Ca2Cd2O3S (P4/mmm)

Ca2Cd2O3S was derived from Mg2Cd2O3S (P4/mmm; itself made from MgO by substitution) by replacing Mg by Ca.

The geometry is from PBEsol (Quantum ESPRESSO, 45 Ry cutoff) under symmetry constraints. Values from the machine-learned potential MACE-MPA-0 follow a separate relaxation.

Computing times, on virtual CPUs of a shared server
Method | k-points | One run
PBEsol (Quantum ESPRESSO) | 11×11×4 | 81 s on 6 CPUs
MACE-MPA-0 | n/a | under 1 s on 1 CPU
One run is the wall time to compute the 8-atom cell from scratch, at fixed geometry with those k-points, plus any analysis of its bands, orbitals and charges, which differs between methods.

A machine-learned potential finds that this structure, once disturbed, distorts and gains at least 42 meV per atom. The density of states is a broadened average over interpolated bands, and can be 20% or more from the value at the Fermi level itself. The orbitals' densities at the program's own Fermi level add up to more than the PBEsol density of states. Two such values in three are over 10% too low, and some by half. The formation energy's elemental references include the S8 molecule.

Tetragonal, P4/mmm (No. 123), with a = 3.627 Å, c = 9.448 Å
O 1a (0, 0, 0), 2h (1/2, 1/2, 0.242)
Ca 1c (1/2, 1/2, 0), 1d (1/2, 1/2, 1/2)
S 1b (0, 0, 1/2)
Cd 2g (0, 0, 0.234)

At 0 K, MACE-MPA-0 finds it unstable, with imaginary vibration at the zone centre (down to 109i cm⁻¹).

Property | Method and value
Formation energy (eV/atom) | PBEsol gives −1.717, MACE-MPA-0 gives −1.771
Volume per atom (Å³) | PBEsol gives 15.53, MACE-MPA-0 gives 16.31
Density of states at E_F (states/eV per atom) | PBEsol gives 0.02

It has no band gap in PBEsol.